Relaxed structures: Ag5InSn

In Ag5InSn, one In atom in 4 was replaced by Al or Hg. All runs used one cell of 28 atoms, in which the atoms and the lattice relaxed.

Ag5InSn (C2/c), relaxed in HSE06:
{"group": "C2/c", "cell": {"a": 12.435, "b": 8.044, "c": 5.514, "beta": 98.68}, "sites": [["Ag", "4e", 0, 0.39, 0.75], ["Ag", "8f", 0.1034, 0.0606, 0.6553], ["Ag", "8f", 0.1913, 0.4077, 0.5231], ["In", "4e", 0, 0.2552, 0.25], ["Sn", "4c", 0.25, 0.25, 0]]}

Ag5InSn (C2/c), relaxed in HSEsol:
{"group": "C2/c", "cell": {"a": 12.249, "b": 7.92, "c": 5.429, "beta": 98.66}, "sites": [["Ag", "4e", 0, 0.3899, 0.75], ["Ag", "8f", 0.1034, 0.0606, 0.6552], ["Ag", "8f", 0.1914, 0.4078, 0.5229], ["In", "4e", 0, 0.2554, 0.25], ["Sn", "4c", 0.25, 0.25, 0]]}

Al substituting for In in Ag5InSn (C2/c), 1 in 4, relaxed in r2SCAN:
28
Lattice="0 -7.9593 0 -5.3534 3.9797 -5.3983 6.9954 3.9797 -5.4003" pbc="T T T"
In 1.437 2.132 -9.449
Ag 1.437 4.958 -9.449
Ag 0.073 -0.409 -8.908
Ag -1.067 4.583 -8.191
Ag 3.559 3.321 -7.94
Ag 2.378 0.488 -7.286
In 0.995 -2.024 -6.736
Ag 1.082 3.084 -6.587
Ag -0.291 0.536 -6.178
Ag 5.849 4.468 -6.214
Ag 4.668 -0.659 -5.559
Sn -2.148 -2.067 -5.47
Ag -1.476 3.105 -5.396
Ag 3.188 -3.136 -5.284
Ag -3.055 0.603 -5.307
Sn 3.808 2.032 -5.332
Ag -4.195 -4.389 -4.589
Ag 1.965 -0.456 -4.559
Ag 0.616 -3.264 -4.049
Al 0.616 1.942 -4.049
Ag -0.734 -0.456 -3.54
Ag -1.956 -3.136 -2.815
Sn -2.576 2.032 -2.767
Ag 2.707 -4.855 -2.703
Sn 3.38 -2.067 -2.629
Ag 1.522 0.536 -1.921
Ag 0.15 -4.875 -1.512
In 0.237 -2.024 -1.363

Al substituting for In in Ag5InSn (C2/c), 1 in 4, relaxed in PBEsol:
28
Lattice="0 -7.874 0 -5.3265 3.937 -5.3334 6.9198 3.937 -5.2952" pbc="T T T"
In 1.394 2.089 -9.3
Ag 1.394 4.878 -9.3
Ag 0.048 -0.424 -8.772
Ag -1.101 4.569 -8.05
Ag 3.515 3.259 -7.839
Ag 2.337 0.486 -7.158
In 0.979 -2.003 -6.628
Ag 1.048 3.058 -6.506
Ag -0.305 0.537 -6.089
Ag 5.777 4.423 -6.109
Sn -2.184 -2.029 -5.378
Ag 4.6 -0.678 -5.428
Ag -3.03 0.632 -5.254
Sn 3.803 1.999 -5.258
Ag -1.485 3.098 -5.319
Ag 3.141 -3.136 -5.2
Ag -4.18 -4.361 -4.533
Ag 1.933 -0.451 -4.477
Ag 0.597 -3.214 -3.986
Al 0.597 1.94 -3.986
Ag -0.738 -0.451 -3.494
Ag -1.946 -3.136 -2.771
Ag 2.68 -4.776 -2.652
Sn -2.608 1.999 -2.713
Sn 3.379 -2.029 -2.593
Ag 1.5 0.537 -1.883
Ag 0.147 -4.816 -1.465
In 0.216 -2.003 -1.344

Al substituting for In in Ag5InSn (C2/c), 1 in 4, relaxed in HSE06:
28
Lattice="0 -7.9927 0 -5.3771 3.9963 -5.418 7.0385 3.9963 -5.4321" pbc="T T T"
In 1.454 2.115 -9.494
Ag 1.454 4.954 -9.494
Ag 0.08 -0.428 -8.954
Ag -1.074 4.636 -8.226
Ag 3.59 3.319 -7.986
Ag 2.403 0.487 -7.311
In 1.026 -2.031 -6.768
Ag 1.088 3.098 -6.637
Ag 5.882 4.483 -6.258
Ag -0.293 0.535 -6.212
Ag 4.694 -0.677 -5.583
Sn -2.183 -2.057 -5.481
Sn 3.854 2.031 -5.373
Ag -1.478 3.145 -5.437
Ag 3.208 -3.177 -5.298
Ag -3.057 0.64 -5.329
Ag -4.211 -4.425 -4.602
Ag 1.983 -0.453 -4.574
Ag 0.623 -3.261 -4.069
Al 0.623 1.96 -4.069
Ag -0.737 -0.453 -3.563
Ag -1.962 -3.177 -2.84
Sn -2.608 2.031 -2.765
Ag 2.724 -4.848 -2.7
Sn 3.429 -2.057 -2.657
Ag 1.539 0.535 -1.925
Ag 0.158 -4.895 -1.5
In 0.22 -2.031 -1.37

Hg substituting for In in Ag5InSn (C2/c), 1 in 4, relaxed in r2SCAN:
28
Lattice="0 -8.0091 0 -5.3648 4.0045 -5.4006 7.0328 4.0045 -5.4261" pbc="T T T"
In 1.459 2.029 -9.473
Ag 1.459 4.87 -9.473
Ag 0.109 -0.501 -8.953
Ag -1.109 4.78 -8.223
Sn 4.322 -2.012 -8.106
Sn -1.826 2.024 -8.1
Ag 3.602 3.248 -8.023
Ag 2.401 0.477 -7.281
In 1.064 -2.058 -6.759
Ag 1.04 3.111 -6.78
Ag 5.883 4.481 -6.265
Ag -0.309 0.468 -6.249
Ag 4.682 -0.757 -5.523
Ag -1.522 3.295 -5.527
Sn -2.288 -1.98 -5.42
Sn 3.962 1.993 -5.44
Ag 3.189 -3.286 -5.281
Ag -3.005 0.776 -5.297
Ag -4.223 -4.505 -4.567
Ag 1.992 -0.476 -4.573
Ag 0.625 -3.087 -4.06
Hg 0.625 2.071 -4.06
Ag -0.741 -0.476 -3.547
Ag -1.938 -3.286 -2.839
Ag 2.773 -4.714 -2.593
Ag 1.56 0.468 -1.871
In 0.187 -2.058 -1.361
Ag 0.211 -4.898 -1.34

Hg substituting for In in Ag5InSn (C2/c), 1 in 4, relaxed in PBEsol:
28
Lattice="0 -7.9234 0 -5.3026 3.9617 -5.3384 6.9395 3.9617 -5.3518" pbc="T T T"
In 1.432 2.022 -9.354
Ag 1.432 4.827 -9.354
Ag 0.097 -0.495 -8.849
Ag -1.101 4.706 -8.116
Sn -1.826 1.992 -7.996
Ag 3.552 3.245 -7.906
Ag 2.361 0.468 -7.194
In 1.042 -2.04 -6.681
Ag 1.021 3.074 -6.685
Ag -0.314 0.461 -6.174
Ag 5.806 4.43 -6.175
Ag 4.615 -0.717 -5.463
Sn -2.249 -1.969 -5.36
Ag -1.513 3.248 -5.448
Sn 3.829 1.985 -5.335
Ag 3.159 -3.218 -5.225
Ag -2.974 0.744 -5.24
Ag -4.172 -4.457 -4.507
Ag 1.959 -0.484 -4.515
Ag 0.614 -3.073 -4.009
Hg 0.614 2.034 -4.009
Ag -0.731 -0.484 -3.502
Ag -1.931 -3.218 -2.793
Sn -2.601 1.985 -2.682
Ag 2.741 -4.675 -2.57
Ag 1.542 0.461 -1.843
Ag 0.207 -4.85 -1.333
In 0.186 -2.04 -1.337

Hg substituting for In in Ag5InSn (C2/c), 1 in 4, relaxed in HSE06:
28
Lattice="0 -8.0436 0 -5.3871 4.0218 -5.4202 7.077 4.0218 -5.4607" pbc="T T T"
In 1.479 2.043 -9.521
Ag 1.479 4.897 -9.521
Ag 0.115 -0.501 -9.004
Ag -1.1 4.785 -8.265
Sn -1.835 2.025 -8.135
Ag 3.631 3.278 -8.051
Ag 2.426 0.476 -7.319
In 1.075 -2.062 -6.795
Ag 1.055 3.125 -6.808
Ag -0.309 0.469 -6.285
Ag 5.918 4.498 -6.303
Ag 4.713 -0.744 -5.57
Ag -1.525 3.302 -5.555
Sn 3.954 2.008 -5.454
Sn -2.285 -1.996 -5.446
Ag 3.217 -3.287 -5.31
Ag -3.019 0.763 -5.316
Ag -4.234 -4.523 -4.577
Ag 2.013 -0.481 -4.594
Ag 0.634 -3.108 -4.08
Hg 0.634 2.068 -4.08
Ag -0.745 -0.481 -3.566
Ag -1.95 -3.287 -2.851
Sn -2.686 2.008 -2.706
Ag 2.792 -4.741 -2.606
Ag 1.577 0.469 -1.876
Ag 0.212 -4.919 -1.353
In 0.192 -2.062 -1.365

Hg substituting for In in Ag5InSn (C2/c), 1 in 4, relaxed in HSEsol:
28
Lattice="0 -7.9228 0 -5.3098 3.9614 -5.3395 6.9651 3.9614 -5.369" pbc="T T T"
In 1.448 2.014 -9.37
Ag 1.448 4.823 -9.37
Ag 0.105 -0.495 -8.865
Ag -1.091 4.708 -8.133
Sn -1.816 1.993 -8.008
Ag 3.571 3.236 -7.92
Ag 2.382 0.469 -7.203
In 1.053 -2.032 -6.69
Ag 1.034 3.078 -6.697
Ag -0.311 0.462 -6.187
Ag 5.825 4.43 -6.197
Ag 4.636 -0.725 -5.48
Ag -1.507 3.25 -5.464
Sn -2.252 -1.968 -5.363
Sn 3.867 1.981 -5.356
Ag 3.168 -3.229 -5.228
Ag -2.978 0.747 -5.238
Ag -4.174 -4.456 -4.506
Ag 1.977 -0.478 -4.521
Ag 0.621 -3.066 -4.016
Hg 0.621 2.033 -4.016
Ag -0.736 -0.478 -3.51
Ag -1.926 -3.229 -2.803
Sn -2.625 1.981 -2.675
Ag 2.749 -4.673 -2.568
Ag 1.552 0.462 -1.844
Ag 0.208 -4.845 -1.334
In 0.189 -2.032 -1.342
